Relaxed structures: SnGe2STe2

Hydrostatic pressure was applied to SnGe2STe2. The atoms and the lattice relaxed at each pressure.

SnGe2STe2 (P-3m1), unstable to distortion according to a learned potential, relaxed in PBEsol (VASP):
{"group": "P-3m1", "cell": {"a": 4.125, "c": 10.136}, "sites": [["Ge", "2d", "1/3", "2/3", 0.3666], ["S", "1b", 0, 0, 0.5], ["Sn", "1a", 0, 0, 0], ["Te", "2d", "1/3", "2/3", 0.8026]]}

SnGe2STe2 (P-3m1), unstable to distortion according to a learned potential, relaxed in MS2 (VASP):
{"group": "P-3m1", "cell": {"a": 4.134, "c": 10.142}, "sites": [["Ge", "2d", "1/3", "2/3", 0.364], ["S", "1b", 0, 0, 0.5], ["Sn", "1a", 0, 0, 0], ["Te", "2d", "1/3", "2/3", 0.8043]]}

SnGe2STe2 (P-3m1), unstable to distortion according to a learned potential, relaxed in LDA (SIESTA):
{"group": "P-3m1", "cell": {"a": 4.134, "c": 10.121}, "sites": [["Ge", "2d", "1/3", "2/3", 0.3659], ["S", "1b", 0, 0, 0.5], ["Sn", "1a", 0, 0, 0], ["Te", "2d", "1/3", "2/3", 0.804]]}

SnGe2STe2 (P-3m1), at 1 GPa, relaxed in r2SCAN (VASP):
{"group": "P-3m1", "cell": {"a": 4.152, "c": 10.194}, "sites": [["Ge", "2d", "1/3", "2/3", 0.3642], ["S", "1b", 0, 0, 0.5], ["Sn", "1a", 0, 0, 0], ["Te", "2d", "1/3", "2/3", 0.8043]]}

SnGe2STe2 (P-3m1), at 1 GPa, relaxed in PBEsol (VASP):
{"group": "P-3m1", "cell": {"a": 4.102, "c": 10.077}, "sites": [["Ge", "2d", "1/3", "2/3", 0.367], ["S", "1b", 0, 0, 0.5], ["Sn", "1a", 0, 0, 0], ["Te", "2d", "1/3", "2/3", 0.8024]]}

SnGe2STe2 (P-3m1), at 1 GPa, relaxed in LDA (SIESTA):
{"group": "P-3m1", "cell": {"a": 4.112, "c": 10.064}, "sites": [["Ge", "2d", "1/3", "2/3", 0.3663], ["S", "1b", 0, 0, 0.5], ["Sn", "1a", 0, 0, 0], ["Te", "2d", "1/3", "2/3", 0.8038]]}

SnGe2STe2 (P-3m1), at 2 GPa, relaxed in r2SCAN (VASP):
{"group": "P-3m1", "cell": {"a": 4.13, "c": 10.137}, "sites": [["Ge", "2d", "1/3", "2/3", 0.3646], ["S", "1b", 0, 0, 0.5], ["Sn", "1a", 0, 0, 0], ["Te", "2d", "1/3", "2/3", 0.8041]]}

SnGe2STe2 (P-3m1), at 2 GPa, relaxed in PBEsol (VASP):
{"group": "P-3m1", "cell": {"a": 4.081, "c": 10.023}, "sites": [["Ge", "2d", "1/3", "2/3", 0.3674], ["S", "1b", 0, 0, 0.5], ["Sn", "1a", 0, 0, 0], ["Te", "2d", "1/3", "2/3", 0.8021]]}

SnGe2STe2 (P-3m1), at 2 GPa, relaxed in LDA (SIESTA):
{"group": "P-3m1", "cell": {"a": 4.093, "c": 10.01}, "sites": [["Ge", "2d", "1/3", "2/3", 0.3666], ["S", "1b", 0, 0, 0.5], ["Sn", "1a", 0, 0, 0], ["Te", "2d", "1/3", "2/3", 0.8036]]}

SnGe2STe2 (P-3m1), at 3 GPa, relaxed in r2SCAN (VASP):
{"group": "P-3m1", "cell": {"a": 4.109, "c": 10.081}, "sites": [["Ge", "2d", "1/3", "2/3", 0.365], ["S", "1b", 0, 0, 0.5], ["Sn", "1a", 0, 0, 0], ["Te", "2d", "1/3", "2/3", 0.8038]]}

SnGe2STe2 (P-3m1), at 3 GPa, relaxed in PBEsol (VASP):
{"group": "P-3m1", "cell": {"a": 4.061, "c": 9.971}, "sites": [["Ge", "2d", "1/3", "2/3", 0.3678], ["S", "1b", 0, 0, 0.5], ["Sn", "1a", 0, 0, 0], ["Te", "2d", "1/3", "2/3", 0.8018]]}

SnGe2STe2 (P-3m1), at 3 GPa, relaxed in MS2 (VASP):
{"group": "P-3m1", "cell": {"a": 4.07, "c": 9.971}, "sites": [["Ge", "2d", "1/3", "2/3", 0.3654], ["S", "1b", 0, 0, 0.5], ["Sn", "1a", 0, 0, 0], ["Te", "2d", "1/3", "2/3", 0.8034]]}

SnGe2STe2 (P-3m1), at 3 GPa, relaxed in LDA (SIESTA):
{"group": "P-3m1", "cell": {"a": 4.074, "c": 9.957}, "sites": [["Ge", "2d", "1/3", "2/3", 0.367], ["S", "1b", 0, 0, 0.5], ["Sn", "1a", 0, 0, 0], ["Te", "2d", "1/3", "2/3", 0.8033]]}
